Relaxed structures: Ag2CuPTe4

In Ag2CuPTe4, every P atom was replaced by N, As or Sb. Each began in the structure of Ag2CuPTe4, and the atoms and the lattice relaxed within its symmetry.

Ag2CuPTe4 (I-4), relaxed in PBEsol:
{"group": "I-4", "cell": {"a": 6.2, "c": 11.562}, "sites": [["Ag", "2a", 0, 0, 0], ["Ag", "2d", 0, 0.5, 0.75], ["Cu", "2b", 0, 0, 0.5], ["P", "2c", 0, 0.5, 0.25], ["Te", "8g", 0.2212, 0.2531, 0.3783]]}

Ag2CuNTe4 (I-4), relaxed in PBEsol:
{"group": "I-4", "cell": {"a": 6.252, "c": 10.009}, "sites": [["Ag", "2a", 0, 0, 0], ["Ag", "2d", 0, 0.5, 0.75], ["Cu", "2b", 0, 0, 0.5], ["N", "2c", 0, 0.5, 0.25], ["Te", "8g", 0.2, 0.2743, 0.3697]]}

Ag2CuAsTe4 (I-4), relaxed in PBEsol:
{"group": "I-4", "cell": {"a": 6.222, "c": 11.894}, "sites": [["Ag", "2a", 0, 0, 0], ["Ag", "2d", 0, 0.5, 0.75], ["As", "2c", 0, 0.5, 0.25], ["Cu", "2b", 0, 0, 0.5], ["Te", "8g", 0.2324, 0.2416, 0.3821]]}

Ag2CuSbTe4 (I-4), relaxed in PBEsol:
{"group": "I-4", "cell": {"a": 6.29, "c": 12.232}, "sites": [["Ag", "2a", 0, 0, 0], ["Ag", "2d", 0, 0.5, 0.75], ["Cu", "2b", 0, 0, 0.5], ["Sb", "2c", 0, 0.5, 0.25], ["Te", "8g", 0.2308, 0.7571, 0.6136]]}

Ag2CuAsTe4 (I-4), held on the lattice of Ag2CuPTe4, relaxed in r2SCAN:
{"group": "I-4", "cell": {"a": 6.302, "c": 11.576}, "sites": [["Ag", "2a", 0, 0, 0], ["Ag", "2d", 0, 0.5, 0.75], ["As", "2c", 0, 0.5, 0.25], ["Cu", "2b", 0, 0, 0.5], ["Te", "8g", 0.2267, 0.2457, 0.3817]]}

Ag2CuAsTe4 (I-4), held on the lattice of Ag2CuPTe4, relaxed in PBEsol:
{"group": "I-4", "cell": {"a": 6.2, "c": 11.564}, "sites": [["Ag", "2a", 0, 0, 0], ["Ag", "2d", 0, 0.5, 0.75], ["As", "2c", 0, 0.5, 0.25], ["Cu", "2b", 0, 0, 0.5], ["Te", "8g", 0.2324, 0.2418, 0.3824]]}
